Relaxed structures: Nb2CoIr3

In Nb2CoIr3, every Nb atom was replaced by Ti, Ta or W. Each began in the structure of Nb2CoIr3, and the atoms and the lattice relaxed within its symmetry.

Nb2CoIr3 (R-3m), spin-polarized, relaxed in AM05 (VASP):
{"group": "R-3m", "cell": {"a": 5.118, "c": 11.746}, "sites": [["Co", "3a", 0, 0, 0], ["Ir", "9d", 0, 0.5, 0.5], ["Nb", "6c", 0, 0, 0.374]]}

Nb2CoIr3 (R-3m), spin-polarized, relaxed in r2SCAN (our DFT code) (doubtful):
{"group": "R-3m", "cell": {"a": 5.193, "c": 11.7}, "sites": [["Co", "3a", 0, 0, 0], ["Ir", "9d", 0, 0.5, 0.5], ["Nb", "6c", 0, 0, 0.375]]}

Nb2CoIr3 (R-3m), spin-polarized, relaxed in MS-PBEl (VASP) (doubtful):
{"group": "R-3m", "cell": {"a": 5.136, "c": 11.738}, "sites": [["Co", "3a", 0, 0, 0], ["Ir", "9d", 0, 0.5, 0.5], ["Nb", "6c", 0, 0, 0.3742]]}

Ti2CoIr3 (R-3m), unstable to distortion according to a learned potential, relaxed in PBEsol (our DFT code):
{"group": "R-3m", "cell": {"a": 5.097, "c": 11.614}, "sites": [["Co", "3a", 0, 0, 0], ["Ir", "9d", 0, 0.5, 0.5], ["Ti", "6c", 0, 0, 0.3744]]}

Ti2CoIr3 (R-3m), unstable to distortion according to a learned potential, relaxed in AM05 (VASP):
{"group": "R-3m", "cell": {"a": 5.09, "c": 11.595}, "sites": [["Co", "3a", 0, 0, 0], ["Ir", "9d", 0, 0.5, 0.5], ["Ti", "6c", 0, 0, 0.3745]]}

Ti2CoIr3 (R-3m), unstable to distortion according to a learned potential, relaxed in MS-PBEl (VASP):
{"group": "R-3m", "cell": {"a": 5.099, "c": 11.663}, "sites": [["Co", "3a", 0, 0, 0], ["Ir", "9d", 0, 0.5, 0.5], ["Ti", "6c", 0, 0, 0.3743]]}

Ti2CoIr3 (R-3m), unstable to distortion according to a learned potential, relaxed in HSE06 (our DFT code) (doubtful: the cells may be in different spin or electronic states, so their differences needn't come from the stated change):
{"group": "R-3m", "cell": {"a": 5.112, "c": 11.554}, "sites": [["Co", "3a", 0, 0, 0], ["Ir", "9d", 0, 0.5, 0.5], ["Ti", "6c", 0, 0, 0.3738]]}

Ta2CoIr3 (R-3m), unstable to distortion according to a learned potential, relaxed in AM05 (VASP):
{"group": "R-3m", "cell": {"a": 5.106, "c": 11.723}, "sites": [["Co", "3a", 0, 0, 0], ["Ir", "9d", 0, 0.5, 0.5], ["Ta", "6c", 0, 0, 0.3734]]}

Ta2CoIr3 (R-3m), unstable to distortion according to a learned potential, relaxed in r2SCAN (our DFT code) (doubtful: the cells may be in different spin or electronic states, so their differences needn't come from the stated change):
{"group": "R-3m", "cell": {"a": 5.137, "c": 11.773}, "sites": [["Co", "3a", 0, 0, 0], ["Ir", "9d", 0, 0.5, 0.5], ["Ta", "6c", 0, 0, 0.373]]}

Ta2CoIr3 (R-3m), unstable to distortion according to a learned potential, relaxed in MS-PBEl (VASP):
{"group": "R-3m", "cell": {"a": 5.108, "c": 11.757}, "sites": [["Co", "3a", 0, 0, 0], ["Ir", "9d", 0, 0.5, 0.5], ["Ta", "6c", 0, 0, 0.3729]]}

Ta2CoIr3 (R-3m), unstable to distortion according to a learned potential, relaxed in HSE06 (our DFT code) (doubtful: the cells may be in different spin or electronic states, so their differences needn't come from the stated change):
{"group": "R-3m", "cell": {"a": 5.124, "c": 11.745}, "sites": [["Co", "3a", 0, 0, 0], ["Ir", "9d", 0, 0.5, 0.5], ["Ta", "6c", 0, 0, 0.3711]]}

W2CoIr3 (R-3m), spin-polarized, not the ground state, unstable to distortion according to a learned potential, relaxed in AM05 (VASP):
{"group": "R-3m", "cell": {"a": 5.065, "c": 11.464}, "sites": [["Co", "3a", 0, 0, 0], ["Ir", "9d", 0, 0.5, 0.5], ["W", "6c", 0, 0, 0.3791]]}

W2CoIr3 (R-3m), spin-polarized, not the ground state, unstable to distortion according to a learned potential, relaxed in r2SCAN (our DFT code) (doubtful):
{"group": "R-3m", "cell": {"a": 5.124, "c": 11.5}, "sites": [["Co", "3a", 0, 0, 0], ["Ir", "9d", 0, 0.5, 0.5], ["W", "6c", 0, 0, 0.38]]}

W2CoIr3 (R-3m), spin-polarized, not the ground state, unstable to distortion according to a learned potential, relaxed in MS-PBEl (VASP):
{"group": "R-3m", "cell": {"a": 5.086, "c": 11.494}, "sites": [["Co", "3a", 0, 0, 0], ["Ir", "9d", 0, 0.5, 0.5], ["W", "6c", 0, 0, 0.3789]]}

W2CoIr3 (R-3m), spin-polarized, not the ground state, unstable to distortion according to a learned potential, relaxed in HSE06 (our DFT code):
{"group": "R-3m", "cell": {"a": 5.131, "c": 11.49}, "sites": [["Co", "3a", 0, 0, 0], ["Ir", "9d", 0, 0.5, 0.5], ["W", "6c", 0, 0, 0.3835]]}

W2CoIr3 (R-3m), held on the lattice of Nb2CoIr3, spin-polarized, relaxed in PBEsol (our DFT code):
{"group": "R-3m", "cell": {"a": 5.123, "c": 11.742}, "sites": [["Co", "3a", 0, 0, 0], ["Ir", "9d", 0, 0.5, 0.5], ["W", "6c", 0, 0, 0.3795]]}

W2CoIr3 (R-3m), held on the lattice of Nb2CoIr3, spin-polarized, relaxed in AM05 (VASP):
{"group": "R-3m", "cell": {"a": 5.118, "c": 11.744}, "sites": [["Co", "3a", 0, 0, 0], ["Ir", "9d", 0, 0.5, 0.5], ["W", "6c", 0, 0, 0.3802]]}

W2CoIr3 (R-3m), held on the lattice of Nb2CoIr3, spin-polarized, relaxed in r2SCAN (our DFT code) (doubtful):
{"group": "R-3m", "cell": {"a": 5.193, "c": 11.701}, "sites": [["Co", "3a", 0, 0, 0], ["Ir", "9d", 0, 0.5, 0.5], ["W", "6c", 0, 0, 0.3818]]}

W2CoIr3 (R-3m), held on the lattice of Nb2CoIr3, spin-polarized, relaxed in MS-PBEl (VASP):
{"group": "R-3m", "cell": {"a": 5.136, "c": 11.74}, "sites": [["Co", "3a", 0, 0, 0], ["Ir", "9d", 0, 0.5, 0.5], ["W", "6c", 0, 0, 0.38]]}

W2CoIr3 (R-3m), held on the lattice of Nb2CoIr3, spin-polarized, relaxed in HSE06 (our DFT code):
{"group": "R-3m", "cell": {"a": 5.199, "c": 11.674}, "sites": [["Co", "3a", 0, 0, 0], ["Ir", "9d", 0, 0.5, 0.5], ["W", "6c", 0, 0, 0.3864]]}
